Relaxed structures: MgZn2S2Te

In MgZn2S2Te, every Mg atom was replaced by Be or Ca. Each began in the structure of MgZn2S2Te, and the atoms and the lattice relaxed within its symmetry.

MgZn2S2Te (P3m1), relaxed in AM05 (ABINIT):
{"group": "P3m1", "cell": {"a": 4.051, "c": 9.872}, "sites": [["Mg", "1a", 0, 0, 0.6687], ["S", "1a", 0, 0, 0.4189], ["S", "1b", "1/3", "2/3", 0.7453], ["Te", "1c", "2/3", "1/3", 0.0856], ["Zn", "1b", "1/3", "2/3", 0.9794], ["Zn", "1c", "2/3", "1/3", 0.3522]]}

MgZn2S2Te (P3m1), relaxed in mBEEF (VASP):
{"group": "P3m1", "cell": {"a": 4.079, "c": 9.925}, "sites": [["Mg", "1a", 0, 0, 0.6682], ["S", "1a", 0, 0, 0.4206], ["S", "1b", "1/3", "2/3", 0.7431], ["Te", "1c", "2/3", "1/3", 0.0848], ["Zn", "1b", "1/3", "2/3", 0.9816], ["Zn", "1c", "2/3", "1/3", 0.3517]]}

BeZn2S2Te (P3m1), relaxed in r2SCAN (VASP):
{"group": "P3m1", "cell": {"a": 3.877, "c": 9.535}, "sites": [["Be", "1a", 0, 0, 0.6619], ["S", "1a", 0, 0, 0.444], ["S", "1b", "1/3", "2/3", 0.7242], ["Te", "1c", "2/3", "1/3", 0.09], ["Zn", "1b", "1/3", "2/3", 0.9655], ["Zn", "1c", "2/3", "1/3", 0.3644]]}

BeZn2S2Te (P3m1), relaxed in PBEsol (Quantum ESPRESSO):
{"group": "P3m1", "cell": {"a": 3.845, "c": 9.484}, "sites": [["Be", "1a", 0, 0, 0.663], ["S", "1a", 0, 0, 0.4443], ["S", "1b", "1/3", "2/3", 0.7229], ["Te", "1c", "2/3", "1/3", 0.0907], ["Zn", "1b", "1/3", "2/3", 0.964], ["Zn", "1c", "2/3", "1/3", 0.3651]]}

BeZn2S2Te (P3m1), relaxed in mBEEF (VASP):
{"group": "P3m1", "cell": {"a": 3.877, "c": 9.587}, "sites": [["Be", "1a", 0, 0, 0.6608], ["S", "1a", 0, 0, 0.4446], ["S", "1b", "1/3", "2/3", 0.7251], ["Te", "1c", "2/3", "1/3", 0.0896], ["Zn", "1b", "1/3", "2/3", 0.968], ["Zn", "1c", "2/3", "1/3", 0.3619]]}

CaZn2S2Te (P3m1), relaxed in PBEsol (Quantum ESPRESSO):
{"group": "P3m1", "cell": {"a": 4.146, "c": 10.311}, "sites": [["Ca", "1a", 0, 0, 0.6649], ["S", "1a", 0, 0, 0.4009], ["S", "1b", "1/3", "2/3", 0.7679], ["Te", "1c", "2/3", "1/3", 0.0857], ["Zn", "1b", "1/3", "2/3", 0.9912], ["Zn", "1c", "2/3", "1/3", 0.3393]]}

CaZn2S2Te (P3m1), relaxed in AM05 (ABINIT):
{"group": "P3m1", "cell": {"a": 4.165, "c": 10.345}, "sites": [["Ca", "1a", 0, 0, 0.6657], ["S", "1a", 0, 0, 0.4011], ["S", "1b", "1/3", "2/3", 0.7683], ["Te", "1c", "2/3", "1/3", 0.0851], ["Zn", "1b", "1/3", "2/3", 0.9913], ["Zn", "1c", "2/3", "1/3", 0.3385]]}

CaZn2S2Te (P3m1), relaxed in mBEEF (VASP):
{"group": "P3m1", "cell": {"a": 4.214, "c": 10.532}, "sites": [["Ca", "1a", 0, 0, 0.6673], ["S", "1a", 0, 0, 0.4029], ["S", "1b", "1/3", "2/3", 0.7704], ["Te", "1c", "2/3", "1/3", 0.0842], ["Zn", "1b", "1/3", "2/3", 0.9916], ["Zn", "1c", "2/3", "1/3", 0.3336]]}
